Relaxed structures: As2SeS2

In a sheet of As2SeS2, every As atom was replaced by P, Sb or Bi. Each began in the structure of As2SeS2, and the atoms and the in-plane lattice relaxed within its symmetry.

A sheet of P2SeS2, relaxed in PBE (GPAW):
10
Lattice="4.7771 0.0632 0 0.0752 10.8551 0 0 0 15.7852" pbc="T T F"
Se 2.339 7.178 6.511
S 2.316 1.09 6.736
P 0.777 5.648 7.235
P 0.829 2.519 7.308
S 4.38 9.586 7.568
S 1.954 4.127 8.217
P 3.128 0.252 8.55
P 3.255 7.978 8.477
S 4.742 6.549 9.049
Se 4.69 1.782 9.274

A sheet of Sb2SeS2, relaxed in PBE (GPAW):
10
Lattice="4.542 0.0344 0 -0.0155 12.3899 0 0 0 16.1899" pbc="T T F"
Se 2.248 8.325 6.508
S 2.274 1.092 6.793
Sb 0.509 6.44 7.14
Sb 0.573 2.853 7.262
S 2.044 4.695 8.107
S 4.307 10.907 8.083
Sb 2.836 9.066 8.928
Sb 2.788 0.262 9.05
S -0.005 7.27 9.397
Se 4.527 2.147 9.682

A sheet of Bi2SeS2, relaxed in PBE (GPAW):
10
Lattice="4.0746 0.0182 0 -0.0542 12.1235 0 0 0 16.5314" pbc="T T F"
S 2.172 4.527 6.649
Se 2.154 8.672 6.814
Bi 0.126 6.545 6.908
Bi 0.144 2.551 7.006
S 2.19 0.581 7.056
S 0.125 6.634 9.476
Bi 2.154 8.621 9.525
Bi 2.19 0.492 9.623
Se 0.143 2.601 9.718
S 0.108 10.58 9.882

A sheet of P2SeS2, held on the lattice of As2SeS2, relaxed in PBE (GPAW):
10
Lattice="4.6497 0.0487 0 0.0323 11.4859 0 0 0 15.7371" pbc="T T F"
Se 2.288 7.447 6.465
S 2.288 1.28 6.702
P 0.732 5.942 7.3
P 0.8 2.691 7.372
S 4.153 10.133 7.377
P 3.041 0.223 8.437
S 1.812 4.366 8.361
P 3.141 8.459 8.365
S 4.629 7.047 9.035
Se 4.596 1.728 9.272
